Relaxed structures: La10In3Sb3

One point defect at a time was put into La10In3Sb3: In vacancy; Sb vacancy; Sb interstitial. The perfect cell has 32 atoms. Its lattice was held, and the atoms relaxed.

La10In3Sb3 (P-62m), relaxed in r2SCAN:
{"group": "P-62m", "cell": {"a": 9.547, "c": 6.912}, "sites": [["In", "3f", 0, 0.3924, 0], ["La", "3f", 0, 0.752, 0], ["La", "3g", 0, 0.2454, 0.5], ["La", "4h", "1/3", "2/3", 0.2646], ["Sb", "3g", 0, 0.6145, 0.5]]}

La10In3Sb3 (P-62m), relaxed in PBEsol:
{"group": "P-62m", "cell": {"a": 9.476, "c": 6.583}, "sites": [["In", "3f", 0, 0.6096, 0], ["La", "3f", 0, 0.2531, 0], ["La", "3g", 0, 0.7521, 0.5], ["La", "4h", "1/3", "2/3", 0.2716], ["Sb", "3g", 0, 0.3839, 0.5]]}

A neutral In vacancy in La10In3Sb3 (P-62m), 32-atom cell, relaxed in r2SCAN:
{"group": "Amm2", "cell": {"a": 13.824, "b": 16.536, "c": 9.547}, "sites": [["In", "2b", 0.5, 0, 0.6112], ["In", "4d", 0, 0.1947, 0.1931], ["In", "4e", 0.5, 0.1956, 0.1974], ["La", "2a", 0, 0, 0.2493], ["La", "2b", 0.5, 0, 0.2538], ["La", "4c", 0.2576, 0, 0.7519], ["La", "4d", 0, 0.124, 0.8747], ["La", "4e", 0.5, 0.1238, 0.8783], ["La", "8f", 0.1343, 0.1711, 0.4989], ["La", "8f", 0.2482, 0.1221, 0.1225], ["La", "8f", 0.3667, 0.1676, 0.4992], ["Sb", "4c", 0.2435, 0, 0.3885], ["Sb", "8f", 0.2492, 0.192, 0.8065]]}

A neutral In vacancy in La10In3Sb3 (P-62m), 32-atom cell, relaxed in PBEsol:
{"group": "Amm2", "cell": {"a": 13.166, "b": 16.414, "c": 9.476}, "sites": [["In", "2b", 0.5, 0, 0.3863], ["In", "4d", 0, 0.1937, 0.8083], ["In", "4e", 0.5, 0.1951, 0.8027], ["La", "2a", 0, 0, 0.7459], ["La", "2b", 0.5, 0, 0.742], ["La", "4c", 0.2553, 0, 0.2503], ["La", "4d", 0, 0.1267, 0.1302], ["La", "4e", 0.5, 0.1257, 0.1233], ["La", "8f", 0.136, 0.1697, 0.5016], ["La", "8f", 0.2489, 0.1237, 0.8759], ["La", "8f", 0.3644, 0.1669, 0.4997], ["Sb", "4c", 0.2462, 0, 0.6138], ["Sb", "8f", 0.2497, 0.1917, 0.1924]]}

A neutral Sb vacancy in La10In3Sb3 (P-62m), 32-atom cell, relaxed in r2SCAN:
{"group": "Amm2", "cell": {"a": 13.824, "b": 16.536, "c": 9.547}, "sites": [["In", "4c", 0.2478, 0, 0.6041], ["In", "8f", 0.2445, 0.1963, 0.1945], ["La", "2a", 0, 0, 0.7754], ["La", "2b", 0.5, 0, 0.7542], ["La", "4c", 0.2581, 0, 0.242], ["La", "4d", 0, 0.1233, 0.1282], ["La", "4e", 0.5, 0.1232, 0.1221], ["La", "8f", 0.114, 0.1611, 0.4999], ["La", "8f", 0.246, 0.125, 0.8742], ["La", "8f", 0.3785, 0.168, 0.4992], ["Sb", "2b", 0.5, 0, 0.3878], ["Sb", "4d", 0, 0.1934, 0.8118], ["Sb", "4e", 0.5, 0.1931, 0.8052]]}

A neutral Sb vacancy in La10In3Sb3 (P-62m), 32-atom cell, relaxed in PBEsol:
{"group": "Amm2", "cell": {"a": 13.166, "b": 16.414, "c": 9.476}, "sites": [["In", "4c", 0.2512, 0, 0.3927], ["In", "8f", 0.2444, 0.1963, 0.8065], ["La", "2a", 0, 0, 0.2281], ["La", "2b", 0.5, 0, 0.2486], ["La", "4c", 0.2579, 0, 0.7527], ["La", "4d", 0, 0.1238, 0.8734], ["La", "4e", 0.5, 0.1241, 0.8754], ["La", "8f", 0.1133, 0.1589, 0.5004], ["La", "8f", 0.2465, 0.1269, 0.1271], ["La", "8f", 0.3834, 0.1683, 0.501], ["Sb", "2b", 0.5, 0, 0.6134], ["Sb", "4d", 0, 0.1948, 0.1898], ["Sb", "4e", 0.5, 0.1915, 0.1929]]}

A neutral Sb interstitial in La10In3Sb3 (P-62m), 32-atom cell, relaxed in r2SCAN:
{"group": "P31m", "cell": {"a": 9.547, "c": 13.824}, "sites": [["In", "3c", 0, 0.6089, 0.5026], ["In", "3c", 0, 0.6135, 0.9986], ["La", "2b", "1/3", "2/3", 0.1296], ["La", "2b", "1/3", "2/3", 0.373], ["La", "2b", "1/3", "2/3", 0.6349], ["La", "2b", "1/3", "2/3", 0.8636], ["La", "3c", 0, 0.2505, 0.5045], ["La", "3c", 0, 0.2648, 0.9913], ["La", "3c", 0, 0.7429, 0.2544], ["La", "3c", 0, 0.7522, 0.748], ["Sb", "1a", 0, 0, 0.12], ["Sb", "3c", 0, 0.3837, 0.7483], ["Sb", "3c", 0, 0.3878, 0.2524]]}

A neutral Sb interstitial in La10In3Sb3 (P-62m), 32-atom cell, relaxed in PBEsol:
{"group": "P31m", "cell": {"a": 9.476, "c": 13.166}, "sites": [["In", "3c", 0, 0.6102, 0.5023], ["In", "3c", 0, 0.6216, 0.0012], ["La", "2b", "1/3", "2/3", 0.1357], ["La", "2b", "1/3", "2/3", 0.3665], ["La", "2b", "1/3", "2/3", 0.6363], ["La", "2b", "1/3", "2/3", 0.8618], ["La", "3c", 0, 0.2551, 0.5041], ["La", "3c", 0, 0.277, 0.9934], ["La", "3c", 0, 0.7396, 0.2539], ["La", "3c", 0, 0.7483, 0.7484], ["Sb", "1a", 0, 0, 0.1148], ["Sb", "3c", 0, 0.3832, 0.7468], ["Sb", "3c", 0, 0.384, 0.2523]]}
